Relaxed structures: Ga2AlAs3

One point defect at a time was put into Ga2AlAs3: Al vacancy (site 1 of 2); As vacancy (site 2 of 4); As vacancy (site 3 of 4). The perfect cell has 48 atoms. Its lattice was held, and the atoms relaxed.

Ga2AlAs3 (R3), relaxed in r2SCAN:
{"group": "R3", "cell": {"a": 6.924, "c": 19.769}, "sites": [["Al", "3a", 0, 0, 0.6664], ["Al", "3a", 0, 0, 0.9997], ["As", "3a", 0, 0, 0.1245], ["As", "3a", 0, 0, 0.4581], ["As", "3a", 0, 0, 0.7912], ["As", "9b", 0, 0.6669, 0.2914], ["Ga", "3a", 0, 0, 0.3333], ["Ga", "9b", 0.0005, 0.6669, 0.8336]]}

Ga2AlAs3 (R3), relaxed in PBEsol:
{"group": "R3", "cell": {"a": 6.916, "c": 19.736}, "sites": [["Al", "3a", 0, 0, 0.0004], ["Al", "3a", 0, 0, 0.3336], ["As", "3a", 0, 0, 0.2087], ["As", "3a", 0, 0, 0.5419], ["As", "3a", 0, 0, 0.8755], ["As", "9b", 0.0007, 0.6668, 0.3753], ["Ga", "3a", 0, 0, 0.6666], ["Ga", "9b", 0.0001, 0.6672, 0.8332]]}

A neutral Al vacancy (site 1 of 2) in Ga2AlAs3 (R3), 48-atom cell, relaxed in r2SCAN:
{"group": "R3", "cell": {"a": 13.848, "c": 19.769}, "sites": [["Al", "3a", 0, 0, 0], ["Al", "9b", 0.0003, 0.5, 0.3336], ["Al", "9b", 0.0053, 0.502, 0.0004], ["As", "3a", 0, 0, 0.2211], ["As", "3a", 0, 0, 0.5418], ["As", "3a", 0, 0, 0.8751], ["As", "9b", 0, 0.6666, 0.0419], ["As", "9b", 0.0008, 0.1677, 0.0427], ["As", "9b", 0.0008, 0.4997, 0.8749], ["As", "9b", 0.0013, 0.5008, 0.2085], ["As", "9b", 0.1542, 0.0007, 0.3723], ["As", "9b", 0.1664, 0.4981, 0.3754], ["As", "9b", 0.1665, 0.3341, 0.8759], ["Ga", "3a", 0, 0, 0.6662], ["Ga", "9b", 0, 0.1609, 0.1677], ["Ga", "9b", 0.001, 0.6668, 0.8333], ["Ga", "9b", 0.1661, 0.4991, 0.4998], ["Ga", "9b", 0.1667, 0.4996, 0.1625], ["Ga", "9b", 0.1684, 0.3388, 0.0011]]}

A neutral Al vacancy (site 1 of 2) in Ga2AlAs3 (R3), 48-atom cell, relaxed in PBEsol:
{"group": "R3", "cell": {"a": 13.832, "c": 19.736}, "sites": [["Al", "3a", 0, 0, 0], ["Al", "9b", 0.0002, 0.5001, 0.3336], ["Al", "9b", 0.0071, 0.5021, 0.0006], ["As", "3a", 0, 0, 0.2251], ["As", "3a", 0, 0, 0.5419], ["As", "3a", 0, 0, 0.875], ["As", "9b", 0.0001, 0.6672, 0.3753], ["As", "9b", 0.0005, 0.499, 0.8747], ["As", "9b", 0.0016, 0.1684, 0.0431], ["As", "9b", 0.0019, 0.5011, 0.2082], ["As", "9b", 0.1474, 0.001, 0.3706], ["As", "9b", 0.1663, 0.4976, 0.3754], ["As", "9b", 0.1666, 0.3345, 0.8762], ["Ga", "3a", 0, 0, 0.6665], ["Ga", "9b", 0, 0.1598, 0.1682], ["Ga", "9b", 0.0012, 0.6667, 0.8335], ["Ga", "9b", 0.1659, 0.4988, 0.4999], ["Ga", "9b", 0.1664, 0.0003, 0.4945], ["Ga", "9b", 0.1688, 0.3405, 0.0016]]}

A neutral As vacancy (site 2 of 4) in Ga2AlAs3 (R3), 48-atom cell, relaxed in r2SCAN:
47
Lattice="6.9242 3.9977 -6.5898 0 7.9954 6.5898 6.9242 -3.9977 6.5898" pbc="T T T"
As 6.927 3.987 -4.129
Ga 4.622 3.996 -3.297
Ga 8.076 5.986 -3.302
As 8.062 2.006 -0.825
As 4.633 3.962 -0.832
As 8.116 6.064 -0.84
Al 6.873 0.007 -0.008
Al 3.47 1.92 -0.018
Al 10.381 2.102 -0.021
Ga 6.957 4.028 0.017
Al 3.473 5.957 0.036
Al 6.87 8.017 -0.039
As 10.415 6.055 2.344
As 10.398 2.009 2.444
As 6.893 8.001 2.443
As 6.92 0.012 2.459
As 3.459 1.98 2.45
As 6.882 4.002 2.503
As 3.492 5.906 2.525
Ga 8.1 6.009 3.212
Ga 8.07 -1.981 3.29
Ga 4.611 0.004 3.305
Ga 8.093 2.019 3.262
Ga 11.526 4.035 3.254
Ga 1.163 5.977 3.287
Ga 4.599 7.938 3.342
Ga 8.071 9.98 3.297
Ga 11.494 7.998 3.352
Ga 4.604 3.884 3.592
As 8.073 1.97 5.74
As 11.483 3.996 5.739
As 1.165 5.974 5.748
As 8.07 6.037 5.703
As 8.066 -1.986 5.754
As 4.563 0.199 5.76
As 4.554 7.793 5.805
As 11.543 8.036 5.797
Al 3.561 2.489 6.414
Ga 6.865 -0.001 6.577
Al 7.135 4.008 6.635
Ga 3.497 5.565 6.598
Ga 10.385 6.009 6.614
Al 0.031 7.986 6.587
As 6.917 -0.007 9.04
As 6.895 3.999 9.059
As 3.461 5.984 9.072
As 10.388 5.971 9.079

A neutral As vacancy (site 2 of 4) in Ga2AlAs3 (R3), 48-atom cell, relaxed in PBEsol:
47
Lattice="6.9161 3.993 -6.5787 0 7.9861 6.5787 6.9161 -3.993 6.5787" pbc="T T T"
As 6.928 3.985 -4.117
Ga 4.619 3.989 -3.295
As 8.053 2.006 -0.826
As 4.631 3.966 -0.831
As 8.131 6.062 -0.827
Al 3.469 1.925 -0.01
Al 10.372 2.101 -0.023
Ga 6.955 4.03 0.018
Al 3.46 5.956 0.048
Al 6.864 8.012 -0.043
As 10.41 6.049 2.334
As 10.39 2.004 2.441
As 6.882 7.994 2.44
As 6.916 0.014 2.454
As 3.474 1.996 2.47
As 6.886 3.998 2.502
As 3.503 5.885 2.543
Ga 11.516 4.029 3.244
Ga 8.098 6.01 3.206
Ga 4.611 0.002 3.301
Ga 1.161 1.99 3.292
Ga 8.09 2.011 3.269
Ga 4.592 7.93 3.344
Ga 8.067 9.966 3.288
Ga 11.496 7.981 3.357
Ga 4.639 3.885 3.632
As 8.056 -1.986 5.737
As 8.047 1.98 5.74
As 11.465 3.991 5.726
As 1.182 5.965 5.729
As 8.038 6.014 5.689
As 4.555 0.208 5.753
As 4.54 7.779 5.806
As 11.524 8.012 5.798
Al 3.597 2.515 6.402
Al 6.936 4 6.54
Ga 6.857 -0.003 6.558
Ga 3.515 5.549 6.587
Ga 10.349 5.987 6.607
Al 0.037 7.971 6.578
Al 6.864 7.992 6.565
As 6.914 -0.012 9.022
As 6.876 3.991 9.01
As 3.467 5.971 9.059
As 10.374 5.959 9.067
Ga 8.075 1.983 9.842
Ga 8.053 5.998 9.848

A neutral As vacancy (site 3 of 4) in Ga2AlAs3 (R3), 48-atom cell, spin-polarized, relaxed in r2SCAN:
{"group": "R3", "cell": {"a": 13.848, "c": 19.769}, "sites": [["Al", "3a", 0, 0, 0.0002], ["Al", "3a", 0, 0, 0.3279], ["Al", "9b", 0.0029, 0.504, 0.999], ["Al", "9b", 0.165, 0.8312, 0.6652], ["As", "3a", 0, 0, 0.2041], ["As", "3a", 0, 0, 0.875], ["As", "9b", 0.0002, 0.1682, 0.0404], ["As", "9b", 0.0006, 0.666, 0.7091], ["As", "9b", 0.0009, 0.1641, 0.3749], ["As", "9b", 0.0103, 0.5049, 0.2077], ["As", "9b", 0.163, 0.4952, 0.3756], ["As", "9b", 0.1669, 0.3348, 0.8751], ["As", "9b", 0.17, 0.3418, 0.2078], ["Ga", "3a", 0, 0, 0.6895], ["Ga", "9b", 0.0008, 0.6673, 0.1674], ["Ga", "9b", 0.0035, 0.1717, 0.165], ["Ga", "9b", 0.1392, 0.0007, 0.5008], ["Ga", "9b", 0.1645, 0.4946, 0.5018], ["Ga", "9b", 0.1673, 0.3358, 0]]}

A neutral As vacancy (site 3 of 4) in Ga2AlAs3 (R3), 48-atom cell, spin-polarized, relaxed in PBEsol:
{"group": "R3", "cell": {"a": 13.832, "c": 19.736}, "sites": [["Al", "3a", 0, 0, 0.0003], ["Al", "3a", 0, 0, 0.3273], ["Al", "9b", 0.0035, 0.5045, 0.9992], ["Al", "9b", 0.1649, 0.8312, 0.6649], ["As", "3a", 0, 0, 0.2033], ["As", "3a", 0, 0, 0.8749], ["As", "9b", 0.0005, 0.1687, 0.0403], ["As", "9b", 0.0007, 0.1635, 0.3756], ["As", "9b", 0.0007, 0.6682, 0.0428], ["As", "9b", 0.0119, 0.5052, 0.2071], ["As", "9b", 0.1629, 0.495, 0.3755], ["As", "9b", 0.167, 0.335, 0.8752], ["As", "9b", 0.1702, 0.3432, 0.2077], ["Ga", "3a", 0, 0, 0.6879], ["Ga", "9b", 0.0011, 0.6675, 0.1678], ["Ga", "9b", 0.0039, 0.1724, 0.1648], ["Ga", "9b", 0.1354, 0.0009, 0.5016], ["Ga", "9b", 0.1645, 0.4944, 0.5017], ["Ga", "9b", 0.1677, 0.3363, 0.0001]]}
